Computed properties of MnFePd (Fmm2)

This crystal was built from MnFeNi (Fmm2; itself made from Fe by substitution) by replacing Ni by Pd.

How was it computed?
We optimised the atoms and lattice with plane-wave PBE in VASP, keeping the symmetry. For comparison we relaxed it with the machine-learned potential MACE-MPA-0.

Computing times, on virtual CPUs of a shared server
Method | k-points | One run
PBE (VASP) | 11×11×11 | 2.6 min on 12 CPUs
MACE-MPA-0 | n/a | under 1 s on 1 CPU
One run is the wall time to compute the 6-atom cell from scratch, at fixed geometry with those k-points, plus any analysis of its bands, orbitals and charges, which differs between methods.

To within 0.02 Å, the relaxed crystal has the higher symmetry I4mm. In a test of crystals so near a higher symmetry, about one in twenty had stopped over 1 meV per atom short of its minimum. The density of states is a broadened average over interpolated bands, and can be 20% or more from the value at the Fermi level itself. The formation energy's elemental references include antiferromagnetic fcc Mn. Bulk MnFePd was computed with one antiparallel order, which can lower its symmetry. At its relaxed geometry under PBE, the parallel order ends about 80 meV per magnetic atom higher, and no other order was tried.

Where are the atoms?
data_MnFePd
_symmetry_space_group_name_H-M 'Fmm2'
_symmetry_Int_Tables_number 42
_cell_length_a 3.794
_cell_length_b 3.797
_cell_length_c 10.846
_cell_angle_alpha 90
_cell_angle_beta 90
_cell_angle_gamma 90
loop_
_atom_site_label
_atom_site_fract_x
_atom_site_fract_y
_atom_site_fract_z
Mn1 0 0 0.3252
Fe1 0 0 0.674
Pd1 0 0 0.0008

What is known of its stability?
At 0 K, MACE-MPA-0 finds no imaginary vibration in a supercell of 48 atoms. In PBE it is unstable against its elements.

What does the calculation predict?
Formation energy (eV/atom): PBE gives 0.041, MACE-MPA-0 gives 0.013
Volume per atom (Å³): PBE gives 13.02, MACE-MPA-0 gives 13.77
Bulk modulus (GPa): MACE-MPA-0 gives 111
Density of states within 0.4 eV of E_F (states/eV per atom): PBE gives 1.30

It has no band gap in PBE, and the states at the Fermi level are mainly Fe d and Mn d.